Relaxed structures: Zn2SiO4

In Zn2SiO4, one Si atom in 4 was replaced by Cd, Te or Pt. All runs used one cell of 28 atoms, in which the atoms and the lattice relaxed.

Cd substituting for Si in Zn2SiO4 (I-42d), 1 in 4, spin-polarized, relaxed in r2SCAN (VASP):
{"group": "P-4", "cell": {"a": 7.038, "c": 6.789}, "sites": [["Cd", "1a", 0, 0, 0], ["O", "4h", 0.0167, 0.6931, 0.372], ["O", "4h", 0.0177, 0.7573, 0.8148], ["O", "4h", 0.1945, 0.4775, 0.102], ["O", "4h", 0.3112, 0.4796, 0.6367], ["Si", "1d", 0.5, 0.5, 0.5], ["Si", "2g", 0, 0.5, 0.2358], ["Zn", "4h", 0.1556, 0.2537, 0.5985], ["Zn", "4h", 0.254, 0.6352, 0.8686]]}

Cd substituting for Si in Zn2SiO4 (I-42d), 1 in 4, spin-polarized, relaxed in PBEsol (VASP):
{"group": "P-4", "cell": {"a": 7.054, "c": 6.755}, "sites": [["Cd", "1a", 0, 0, 0], ["O", "4h", 0.0185, 0.6936, 0.375], ["O", "4h", 0.0191, 0.7577, 0.8171], ["O", "4h", 0.1953, 0.4758, 0.1023], ["O", "4h", 0.311, 0.4772, 0.6383], ["Si", "1d", 0.5, 0.5, 0.5], ["Si", "2g", 0, 0.5, 0.237], ["Zn", "4h", 0.1534, 0.254, 0.6018], ["Zn", "4h", 0.2528, 0.6347, 0.8684]]}

Te substituting for Si in Zn2SiO4 (I-42d), 1 in 4, relaxed in r2SCAN (VASP):
28
Lattice="0.2344 -0.0407 6.6171 -7.1042 0.0746 -0.2481 0.0748 -7.073 0.0432" pbc="T T T"
Si -7.065 0.032 -0.151
O -5.662 -3.373 0.61
Zn -2.531 -5.343 0.658
Zn -4.599 -1.668 0.765
O -5.761 -0.09 0.85
O -1.263 -6.86 1.007
Te -0.228 -3.556 1.797
O -3.254 -2.142 2.117
O -3.605 -4.85 2.204
Zn -5.198 -6.011 2.431
Zn -1.672 -0.91 2.529
O -6.747 -4.851 2.746
O 0.074 -1.943 2.825
Si -3.415 -3.476 3.083
O -4.645 -0.171 3.792
O -1.999 -3.538 3.881
O -1.913 -6.854 4.105
O -4.693 -3.332 4.107
Zn -5.812 -1.712 4.118
Zn -0.917 -5.165 4.622
Si -3.333 -7.055 4.889
O -6.499 -5.876 5.46
Zn -5.091 -4.554 5.606
Zn -1.679 -2.44 5.576
O -3.555 -5.742 5.818
O -3.272 -1.329 5.78
O 0.082 -1.49 5.881
O -1.179 -4.114 6.355

Te substituting for Si in Zn2SiO4 (I-42d), 1 in 4, relaxed in PBEsol (VASP):
28
Lattice="0.2211 -0.0354 6.5878 -7.0947 0.0666 -0.233 0.0666 -7.0965 0.0374" pbc="T T T"
Si -7.057 0.023 -0.138
O -5.654 -3.391 0.608
Zn -2.532 -5.359 0.663
Zn -4.609 -1.69 0.772
O -5.737 -0.095 0.855
O -1.281 -6.88 0.998
Te -0.262 -3.556 1.766
O -3.249 -2.15 2.114
O -3.609 -4.874 2.203
Zn -5.209 -6.024 2.422
Zn -1.678 -0.915 2.518
O -6.769 -4.894 2.725
O 0.06 -1.92 2.802
Si -3.421 -3.491 3.083
O -4.655 -0.174 3.778
O -1.992 -3.56 3.884
O -1.92 -6.876 4.084
O -4.71 -3.343 4.103
Zn -5.816 -1.714 4.099
Zn -0.929 -5.193 4.587
Si -3.346 -7.08 4.874
O -6.509 -5.897 5.429
Zn -5.109 -4.571 5.594
Zn -1.682 -2.445 5.556
O -3.564 -5.75 5.8
O -3.272 -1.341 5.772
O 0.069 -1.499 5.854
O -1.164 -4.118 6.359

Pt substituting for Si in Zn2SiO4 (I-42d), 1 in 4, spin-polarized, relaxed in r2SCAN (VASP):
{"group": "P-4", "cell": {"a": 7.125, "c": 6.392}, "sites": [["O", "4h", 0.0012, 0.7484, 0.8783], ["O", "4h", 0.0142, 0.696, 0.3918], ["O", "4h", 0.1995, 0.4876, 0.1242], ["O", "4h", 0.3088, 0.4845, 0.6406], ["Pt", "1a", 0, 0, 0], ["Si", "1d", 0.5, 0.5, 0.5], ["Si", "2g", 0, 0.5, 0.2531], ["Zn", "4h", 0.1615, 0.2526, 0.6252], ["Zn", "4h", 0.2568, 0.6487, 0.879]]}

Pt substituting for Si in Zn2SiO4 (I-42d), 1 in 4, spin-polarized, relaxed in PBEsol (VASP):
{"group": "P-4", "cell": {"a": 7.143, "c": 6.327}, "sites": [["O", "4h", 0.0004, 0.7469, 0.8863], ["O", "4h", 0.0153, 0.6971, 0.395], ["O", "4h", 0.2013, 0.4876, 0.1257], ["O", "4h", 0.3075, 0.4839, 0.6417], ["Pt", "1a", 0, 0, 0], ["Si", "1d", 0.5, 0.5, 0.5], ["Si", "2g", 0, 0.5, 0.2549], ["Zn", "4h", 0.1614, 0.2527, 0.6292], ["Zn", "4h", 0.2565, 0.6506, 0.8795]]}
